Relaxed structures: Si2GeSn

In Si2GeSn, a fraction x of the Si atoms was replaced by Pb. Every composition used one cell of 8 atoms with 4 of these sites, and the atoms and the lattice relaxed.

PbSiGeSn (Pmm2), relaxed in PBEsol (GPAW):
{"group": "Pmm2", "cell": {"a": 4.334, "b": 4.342, "c": 6.16}, "sites": [["Ge", "1b", 0, 0.5, 0.2574], ["Pb", "1d", 0.5, 0.5, 0.9952], ["Si", "1c", 0.5, 0, 0.7429], ["Sn", "1a", 0, 0, 0.5045]]}

Pb2GeSn (Pmm2), relaxed in PBEsol (GPAW):
{"group": "Pmm2", "cell": {"a": 4.51, "b": 4.602, "c": 6.629}, "sites": [["Ge", "1a", 0, 0, 0.7448], ["Pb", "1b", 0, 0.5, 0.9749], ["Pb", "1d", 0.5, 0.5, 0.2596], ["Sn", "1c", 0.5, 0, 0.5208]]}
